Relaxed structures: PdSe2

In PdSe2, one Pd atom in 8 was replaced by Zr, Hf or Re. All runs used one cell of 24 atoms, in which the atoms and the lattice relaxed.

PdSe2 (Pbca), relaxed in r2SCAN:
{"group": "Pbca", "cell": {"a": 6.235, "b": 6.237, "c": 6.236}, "sites": [["Pd", "4a", 0, 0, 0], ["Se", "8c", 0.1105, 0.1105, 0.3895]]}

Zr substituting for Pd in PdSe2 (Pbca), 1 in 8, relaxed in r2SCAN:
24
Lattice="0.0698 6.2438 -6.2462 -0.0001 -6.3128 -6.3152 -6.2472 -0.0695 -6.2459" pbc="T T T"
Se -5.497 0.59 -16.298
Se -3.793 -0.804 -13.262
Se -5.52 -3.873 -13.243
Se -5.477 2.314 -13.227
Se -2.44 0.612 -11.834
Se -3.787 -2.528 -10.103
Se -5.512 0.629 -10.108
Se -3.763 3.762 -10.077
Pd -3.089 -0.069 -9.404
Se -2.414 -3.9 -8.73
Se -0.666 -0.768 -8.699
Se -2.391 2.389 -8.704
Se -3.738 -0.75 -6.973
Pd -3.124 -3.191 -6.281
Pd 0.035 -0.035 -6.281
Pd -3.089 3.087 -6.246
Se -0.7 -2.452 -5.58
Se -0.658 3.735 -5.564
Se -2.385 0.665 -5.546
Pd 0 -3.156 -3.158
Pd -3.124 -0.035 -3.123
Pd 0.035 3.122 -3.123
Se -0.68 -0.728 -2.509
Zr 0 0 0

Zr substituting for Pd in PdSe2 (Pbca), 1 in 8, relaxed in PBEsol:
24
Lattice="0.1041 6.1317 -6.1311 0 -6.2358 -6.2352 -6.1305 -0.1042 -6.131" pbc="T T T"
Se -5.334 0.55 -16.049
Se -5.372 -3.891 -13.058
Se -3.744 -0.878 -13.085
Se -5.308 2.179 -13.036
Se -2.344 0.588 -11.608
Se -3.735 -2.5 -9.971
Se -5.356 0.615 -9.979
Se -3.72 3.721 -9.956
Pd -3.013 -0.104 -9.249
Se -2.306 -3.929 -8.542
Se -0.67 -0.823 -8.518
Se -2.291 2.292 -8.527
Se -3.682 -0.797 -6.89
Pd -3.065 -3.17 -6.183
Pd 0.052 -0.052 -6.183
Pd -3.013 3.014 -6.131
Se -0.719 -2.387 -5.461
Se -2.282 0.67 -5.412
Se -0.654 3.683 -5.439
Pd 0 -3.118 -3.118
Pd -3.065 -0.052 -3.066
Pd 0.052 3.066 -3.066
Se -0.692 -0.759 -2.448
Zr 0 0 0

Hf substituting for Pd in PdSe2 (Pbca), 1 in 8, relaxed in r2SCAN:
24
Lattice="0.0643 6.2385 -6.2395 -0.0009 -6.3018 -6.3028 -6.2454 -0.0643 -6.2395" pbc="T T T"
Se -5.511 0.59 -16.3
Se -3.796 -0.799 -13.252
Se -5.531 -3.885 -13.217
Se -5.471 2.319 -13.214
Se -2.419 0.608 -11.827
Se -3.791 -2.516 -10.092
Se -5.507 0.643 -10.096
Se -3.763 3.762 -10.063
Pd -3.091 -0.064 -9.391
Se -2.419 -3.889 -8.719
Se -0.674 -0.771 -8.685
Se -2.391 2.389 -8.689
Se -3.763 -0.736 -6.955
Pd -3.123 -3.183 -6.271
Pd 0.032 -0.032 -6.271
Pd -3.091 3.087 -6.239
Se -0.711 -2.446 -5.568
Se -0.651 3.757 -5.565
Se -2.386 0.672 -5.53
Pd 0 -3.151 -3.151
Pd -3.123 -0.032 -3.12
Pd 0.032 3.119 -3.12
Se -0.671 -0.718 -2.482
Hf 0 0 0

Hf substituting for Pd in PdSe2 (Pbca), 1 in 8, relaxed in PBEsol:
24
Lattice="0.1047 6.125 -6.1247 0.0001 -6.2294 -6.229 -6.1221 -0.1046 -6.1244" pbc="T T T"
Se -5.326 0.546 -16.056
Se -3.743 -0.881 -13.079
Se -5.367 -3.912 -13.045
Se -5.292 2.171 -13.025
Se -2.317 0.587 -11.599
Se -3.735 -2.493 -9.965
Se -5.346 0.622 -9.973
Se -3.713 3.714 -9.943
Pd -3.009 -0.104 -9.239
Se -2.305 -3.923 -8.535
Se -0.671 -0.831 -8.505
Se -2.283 2.284 -8.513
Se -3.7 -0.796 -6.88
Pd -3.061 -3.167 -6.177
Pd 0.052 -0.052 -6.177
Pd -3.009 3.01 -6.125
Se -0.725 -2.38 -5.453
Se -2.274 0.672 -5.399
Se -0.65 3.703 -5.433
Pd 0 -3.115 -3.115
Pd -3.061 -0.052 -3.062
Pd 0.052 3.063 -3.062
Se -0.692 -0.755 -2.422
Hf 0 0 0

Re substituting for Pd in PdSe2 (Pbca), 1 in 8, relaxed in r2SCAN:
{"group": "R-3", "cell": {"a": 8.791, "c": 21.408}, "sites": [["Pd", "3b", 0, 0, 0.5], ["Pd", "9d", 0, 0.5, 0.5], ["Pd", "9e", 0, 0.5, 0], ["Re", "3a", 0, 0, 0], ["Se", "6c", 0, 0, 0.1943], ["Se", "6c", 0, 0, 0.3058], ["Se", "18f", 0.0076, 0.2558, 0.5639], ["Se", "18f", 0.0215, 0.2483, 0.0627]]}

Re substituting for Pd in PdSe2 (Pbca), 1 in 8, relaxed in PBEsol:
{"group": "R-3", "cell": {"a": 8.674, "c": 21.173}, "sites": [["Pd", "3b", 0, 0, 0.5], ["Pd", "9d", 0, 0.5, 0.5], ["Pd", "9e", 0, 0.5, 0], ["Re", "3a", 0, 0, 0], ["Se", "6c", 0, 0, 0.1917], ["Se", "6c", 0, 0, 0.3072], ["Se", "18f", 0.0023, 0.7501, 0.5631], ["Se", "18f", 0.0163, 0.7684, 0.0626]]}
